Relaxed structures: Al5P3Sb2

Films of Al5P3Sb2 with (100) faces were cut to different thicknesses. Each has the bulk's composition, and bare surfaces. Indices refer to the conventional cell of the ordered crystal (Imm2). The in-plane lattice was held at the bulk's, and all atoms relaxed.

Al5P3Sb2 (Imm2), relaxed in PBEsol:
{"group": "Imm2", "cell": {"a": 4.054, "b": 20.255, "c": 5.735}, "sites": [["Al", "2a", 0, 0, 0.0206], ["Al", "4d", 0, 0.2105, 0.0231], ["Al", "4d", 0, 0.4002, 0.9663], ["P", "2b", 0, 0.5, 0.7457], ["P", "4d", 0, 0.2991, 0.7508], ["Sb", "4d", 0, 0.1049, 0.7516]]}

The (100) surface of Al5P3Sb2 (Imm2), 4.1 Å film, relaxed in HSE06:
20
Lattice="5.7464 0 0 0 20.2865 0 0 0 15.0272" pbc="T T F"
Sb 4.066 7.968 5.775
Sb 4.066 12.318 5.775
P 4.075 3.921 6.591
P 4.075 16.366 6.591
P 4.086 0 6.784
Al 3.026 10.143 6.852
Al 3.06 5.938 7.135
Al 3.06 14.348 7.135
Al 0.327 8.141 7.427
Al 0.327 12.146 7.427
Al 3.2 2.002 7.6
Al 3.2 18.284 7.6
Al 0.187 4.205 7.892
Al 0.187 16.081 7.892
Al 0.152 0 8.175
P 1.213 10.143 8.243
P 1.202 6.223 8.436
P 1.202 14.064 8.436
Sb 1.193 2.175 9.252
Sb 1.193 18.111 9.252

The (100) surface of Al5P3Sb2 (Imm2), 4.1 Å film, relaxed in PBEsol:
20
Lattice="5.7347 0 0 0 20.255 0 0 0 15.0272" pbc="T T F"
Sb 4.046 7.963 5.793
Sb 4.046 12.292 5.793
P 4.06 3.916 6.56
P 4.06 16.339 6.56
P 4.066 0 6.727
Al 3.026 10.127 6.916
Al 3.062 5.929 7.167
Al 3.062 14.326 7.167
Al 0.34 8.131 7.431
Al 0.34 12.124 7.431
Al 3.207 1.997 7.597
Al 3.207 18.258 7.597
Al 0.194 4.198 7.86
Al 0.194 16.057 7.86
Al 0.159 0 8.111
P 1.198 10.127 8.3
P 1.193 6.211 8.467
P 1.193 14.044 8.467
Sb 1.179 2.165 9.234
Sb 1.179 18.09 9.234

The (100) surface of Al5P3Sb2 (Imm2), 4.1 Å film, relaxed in r2SCAN:
20
Lattice="5.7526 0 0 0 20.3093 0 0 0 15.0272" pbc="T T F"
Sb 4.072 7.978 5.775
Sb 4.072 12.332 5.775
P 4.08 3.925 6.6
P 4.08 16.384 6.6
P 4.089 0 6.792
Al 3.026 10.155 6.846
Al 3.065 5.945 7.132
Al 3.065 14.364 7.132
Al 0.326 8.15 7.428
Al 0.326 12.159 7.428
Al 3.203 2.004 7.599
Al 3.203 18.305 7.599
Al 0.188 4.209 7.895
Al 0.188 16.1 7.895
Al 0.15 0 8.181
P 1.213 10.155 8.235
P 1.203 6.229 8.427
P 1.203 14.08 8.427
Sb 1.196 2.177 9.252
Sb 1.196 18.132 9.252

The (100) surface of Al5P3Sb2 (Imm2), 6.1 Å film, relaxed in HSE06:
30
Lattice="5.7464 0 0 0 20.2865 0 0 0 17.0544" pbc="T T F"
Sb 4.333 8.015 6.142
Sb 4.333 12.272 6.142
P 4.338 0 6.347
P 4.282 4.026 6.424
P 4.282 16.26 6.424
Al 3.243 1.987 6.852
Al 3.001 5.892 6.939
Al 2.999 10.143 6.92
Al 3.001 14.395 6.939
Al 3.243 18.299 6.852
Al 5.323 0 8.527
Sb 1.22 2.064 8.527
Al 5.42 4.209 8.527
P 1.232 6.064 8.527
Al 5.655 8.102 8.527
P 1.253 10.143 8.527
Al 5.655 12.185 8.527
P 1.232 14.222 8.527
Al 5.42 16.077 8.527
Sb 1.22 18.222 8.527
Al 3.001 5.892 10.115
Al 2.999 10.143 10.135
Al 3.001 14.395 10.115
Al 3.243 1.987 10.202
Al 3.243 18.299 10.202
P 4.282 4.026 10.631
P 4.282 16.26 10.631
P 4.338 0 10.707
Sb 4.333 8.015 10.912
Sb 4.333 12.272 10.912

The (100) surface of Al5P3Sb2 (Imm2), 6.1 Å film, relaxed in PBEsol:
30
Lattice="5.7347 0 0 0 20.255 0 0 0 17.0544" pbc="T T F"
Sb 4.342 8 6.132
Sb 4.342 12.255 6.132
P 4.332 0 6.327
P 4.283 4.021 6.411
P 4.283 16.234 6.411
Al 3.242 1.983 6.877
Al 3.012 10.127 6.938
Al 3.242 18.272 6.877
Al 3.004 5.886 6.958
Al 3.004 14.369 6.958
Al 5.266 0 8.527
Sb 1.192 2.066 8.527
Al 5.383 4.221 8.527
P 1.218 6.064 8.527
Al 5.629 8.095 8.527
P 1.247 10.127 8.527
Al 5.629 12.16 8.527
P 1.218 14.191 8.527
Al 5.383 16.034 8.527
Sb 1.192 18.189 8.527
Al 3.004 5.886 10.097
Al 3.012 10.127 10.117
Al 3.004 14.369 10.097
Al 3.242 1.983 10.178
Al 3.242 18.272 10.178
P 4.283 4.021 10.643
P 4.283 16.234 10.643
P 4.332 0 10.727
Sb 4.342 8 10.922
Sb 4.342 12.255 10.922

The (100) surface of Al5P3Sb2 (Imm2), 6.1 Å film, relaxed in r2SCAN:
30
Lattice="5.7526 0 0 0 20.3093 0 0 0 17.0544" pbc="T T F"
Sb 4.337 8.025 6.138
Sb 4.337 12.284 6.138
P 4.338 0 6.348
P 4.284 4.03 6.427
P 4.284 16.279 6.427
Al 3.247 1.99 6.845
Al 3.247 18.319 6.845
Al 3.005 5.9 6.934
Al 2.999 10.155 6.913
Al 3.005 14.41 6.934
Al 5.328 0 8.527
Sb 1.225 2.065 8.527
Al 5.43 4.214 8.527
P 1.237 6.072 8.527
Al 5.665 8.111 8.527
P 1.258 10.155 8.527
Al 5.665 12.198 8.527
P 1.237 14.237 8.527
Al 5.43 16.096 8.527
Sb 1.225 18.244 8.527
Al 3.005 5.9 10.12
Al 2.999 10.155 10.141
Al 3.005 14.41 10.12
Al 3.247 1.99 10.209
Al 3.247 18.319 10.209
P 4.284 4.03 10.628
P 4.284 16.279 10.628
P 4.338 0 10.707
Sb 4.337 8.025 10.916
Sb 4.337 12.284 10.916

The (100) surface of Al5P3Sb2 (Imm2), 8.1 Å film, relaxed in HSE06:
40
Lattice="5.7464 0 0 0 20.2865 0 0 0 19.0816" pbc="T T F"
Sb 4.295 7.975 5.978
Sb 4.295 12.312 5.978
P 4.377 0 6.494
P 4.304 3.995 6.483
P 4.304 16.291 6.483
Al 3.114 10.143 6.918
Al 3.29 1.978 7.045
Al 3.071 5.879 7.032
Al 3.071 14.407 7.032
Al 3.29 18.309 7.045
Al 0.024 8.097 8.214
Al 0.024 12.19 8.214
P 1.297 10.143 8.411
Al 5.499 4.202 8.503
P 1.28 6.063 8.545
P 1.28 14.224 8.545
Al 5.499 16.084 8.503
Al 5.423 0 8.607
Sb 1.301 2.073 8.707
Sb 1.301 18.213 8.707
Sb 4.174 8.07 10.374
Sb 4.174 12.216 10.374
P 4.153 4.081 10.537
Al 2.549 10.143 10.475
P 4.153 16.206 10.537
Al 2.626 5.941 10.579
Al 2.626 14.346 10.579
P 4.17 0 10.67
Al 2.897 2.046 10.868
Al 2.897 18.24 10.868
Al 0.197 4.264 12.05
Al 0.417 8.166 12.037
Al 0.417 12.121 12.037
Al 0.197 16.022 12.05
Al 0.241 0 12.164
P 1.431 6.148 12.599
P 1.504 10.143 12.587
P 1.431 14.138 12.599
Sb 1.421 2.169 13.103
Sb 1.421 18.118 13.103

The (100) surface of Al5P3Sb2 (Imm2), 8.1 Å film, relaxed in PBEsol:
40
Lattice="5.7347 0 0 0 20.255 0 0 0 19.0816" pbc="T T F"
Sb 4.289 7.962 5.977
Sb 4.289 12.293 5.977
P 4.379 0 6.473
P 4.305 3.991 6.466
P 4.305 16.264 6.466
Al 3.132 10.127 6.964
Al 3.295 1.975 7.065
Al 3.078 5.872 7.064
Al 3.078 14.383 7.064
Al 3.295 18.28 7.065
Al 0.017 8.086 8.213
Al 0.017 12.169 8.213
P 1.283 10.127 8.423
Al 5.474 4.202 8.5
Al 5.474 16.053 8.5
Al 5.394 0 8.6
P 1.267 6.056 8.555
P 1.267 14.199 8.555
Sb 1.288 2.073 8.712
Sb 1.288 18.182 8.712
Sb 4.156 8.055 10.37
Sb 4.156 12.2 10.37
P 4.134 4.071 10.527
Al 2.527 10.127 10.482
P 4.134 16.184 10.527
Al 2.606 5.925 10.582
Al 2.606 14.33 10.582
P 4.151 0 10.659
Al 2.884 2.042 10.868
Al 2.884 18.213 10.868
Al 0.21 4.256 12.018
Al 0.428 8.153 12.016
Al 0.428 12.102 12.016
Al 0.21 15.999 12.018
Al 0.265 0 12.117
P 1.437 6.137 12.615
P 1.512 10.127 12.608
P 1.437 14.118 12.615
Sb 1.422 2.166 13.105
Sb 1.422 18.089 13.105

The (100) surface of Al5P3Sb2 (Imm2), 8.1 Å film, relaxed in r2SCAN:
40
Lattice="5.7526 0 0 0 20.3093 0 0 0 19.0816" pbc="T T F"
Sb 4.301 7.985 5.982
Sb 4.301 12.324 5.982
P 4.381 0 6.49
P 4.308 4.001 6.485
P 4.308 16.309 6.485
Al 3.107 10.155 6.904
Al 3.293 1.979 7.027
Al 3.069 5.885 7.019
Al 3.069 14.424 7.019
Al 3.293 18.33 7.027
Al 0.024 8.107 8.223
Al 0.024 12.203 8.223
P 1.301 10.155 8.411
Al 5.508 4.207 8.503
P 1.285 6.07 8.54
P 1.285 14.24 8.54
Al 5.508 16.102 8.503
Al 5.43 0 8.602
Sb 1.305 2.074 8.691
Sb 1.305 18.235 8.691
Sb 4.181 8.08 10.391
Sb 4.181 12.229 10.391
P 4.161 4.085 10.542
Al 2.553 10.155 10.479
P 4.161 16.224 10.542
Al 2.631 5.947 10.579
Al 2.631 14.362 10.579
P 4.177 0 10.671
Al 2.901 2.048 10.858
Al 2.901 18.261 10.858
Al 0.193 4.269 12.063
Al 0.416 8.175 12.055
Al 0.416 12.134 12.055
Al 0.193 16.04 12.063
Al 0.231 0 12.178
P 1.432 6.154 12.596
P 1.505 10.155 12.591
P 1.432 14.155 12.596
Sb 1.425 2.169 13.1
Sb 1.425 18.14 13.1
